Relaxed structures: SnSi3CGe3

A uniaxial stress strained SnSi3CGe3 along [001]. Positive strain is tensile. Indices refer to the conventional cell of the ordered crystal (Cm). The atoms and the rest of the lattice relaxed, so that the only stress is the imposed one.

SnSi3CGe3 (Cm), relaxed in PBE (GPAW):
{"group": "Cm", "cell": {"a": 12.681, "b": 3.878, "c": 6.705, "beta": 99.66}, "sites": [["C", "2a", 0.0707, 0, 0.7169], ["Ge", "2a", 0.0655, 0.5, 0.1668], ["Ge", "2a", 0.3003, 0, 0.4496], ["Ge", "2a", 0.3125, 0.5, 0.9189], ["Si", "2a", 0.0083, 0, 0.9589], ["Si", "2a", 0.2235, 0, 0.7534], ["Si", "2a", 0.2575, 0.5, 0.2434], ["Sn", "2a", 0.0116, 0.5, 0.5421]]}

SnSi3CGe3 (Cm), relaxed in r2SCAN+rVV10 (VASP):
{"group": "Cm", "cell": {"a": 12.539, "b": 3.833, "c": 6.628, "beta": 99.68}, "sites": [["C", "2a", 0.0708, 0, 0.717], ["Ge", "2a", 0.0653, 0.5, 0.1669], ["Ge", "2a", 0.3006, 0, 0.4493], ["Ge", "2a", 0.3125, 0.5, 0.9195], ["Si", "2a", 0.008, 0, 0.9597], ["Si", "2a", 0.2241, 0, 0.7533], ["Si", "2a", 0.2574, 0.5, 0.2438], ["Sn", "2a", 0.0114, 0.5, 0.5407]]}

SnSi3CGe3 (Cm), -1.2% uniaxial strain along [001], relaxed in PBE (GPAW):
{"group": "Cm", "cell": {"a": 12.704, "b": 3.892, "c": 6.626, "beta": 99.79}, "sites": [["C", "2a", 0.4292, 0.5, 0.2837], ["Ge", "2a", 0.1875, 0, 0.0822], ["Ge", "2a", 0.1993, 0.5, 0.5503], ["Ge", "2a", 0.4343, 0, 0.8335], ["Si", "2a", 0.2426, 0, 0.756], ["Si", "2a", 0.2768, 0.5, 0.246], ["Si", "2a", 0.4919, 0.5, 0.0407], ["Sn", "2a", 0.4884, 0, 0.4576]]}

SnSi3CGe3 (Cm), +1.2% uniaxial strain along [001], relaxed in PBE (GPAW):
{"group": "Cm", "cell": {"a": 12.656, "b": 3.866, "c": 6.787, "beta": 99.55}, "sites": [["C", "2a", 0.0706, 0, 0.7176], ["Ge", "2a", 0.0653, 0.5, 0.1668], ["Ge", "2a", 0.3, 0, 0.4495], ["Ge", "2a", 0.3124, 0.5, 0.9199], ["Si", "2a", 0.0086, 0, 0.9583], ["Si", "2a", 0.2238, 0, 0.7529], ["Si", "2a", 0.2576, 0.5, 0.243], ["Sn", "2a", 0.0117, 0.5, 0.542]]}

SnSi3CGe3 (Cm), +2.4% uniaxial strain along [001], relaxed in PBE (GPAW):
{"group": "Cm", "cell": {"a": 12.632, "b": 3.855, "c": 6.868, "beta": 99.46}, "sites": [["C", "2a", 0.0705, 0, 0.7183], ["Ge", "2a", 0.065, 0.5, 0.1669], ["Ge", "2a", 0.2997, 0, 0.4495], ["Ge", "2a", 0.3124, 0.5, 0.9208], ["Si", "2a", 0.0088, 0, 0.9577], ["Si", "2a", 0.224, 0, 0.7523], ["Si", "2a", 0.2577, 0.5, 0.2425], ["Sn", "2a", 0.0119, 0.5, 0.5421]]}

SnSi3CGe3 (Cm), +2.4% uniaxial strain along [001], relaxed in r2SCAN+rVV10 (VASP):
{"group": "Cm", "cell": {"a": 12.492, "b": 3.81, "c": 6.787, "beta": 99.48}, "sites": [["C", "2a", 0.0706, 0, 0.7182], ["Ge", "2a", 0.0649, 0.5, 0.1669], ["Ge", "2a", 0.2999, 0, 0.4494], ["Ge", "2a", 0.3124, 0.5, 0.9213], ["Si", "2a", 0.0085, 0, 0.9585], ["Si", "2a", 0.2246, 0, 0.7523], ["Si", "2a", 0.2576, 0.5, 0.2429], ["Sn", "2a", 0.0116, 0.5, 0.5405]]}

SnSi3CGe3 (Cm), +2.4% uniaxial strain along [001], other dimensions held, relaxed in PBE (GPAW):
{"group": "Cm", "cell": {"a": 12.695, "b": 3.876, "c": 6.868, "beta": 99.92}, "sites": [["C", "2a", 0.4294, 0.5, 0.2817], ["Ge", "2a", 0.1877, 0, 0.079], ["Ge", "2a", 0.2005, 0.5, 0.55], ["Ge", "2a", 0.4347, 0, 0.8338], ["Si", "2a", 0.2423, 0, 0.7571], ["Si", "2a", 0.2762, 0.5, 0.2473], ["Si", "2a", 0.4911, 0.5, 0.0428], ["Sn", "2a", 0.4883, 0, 0.4583]]}
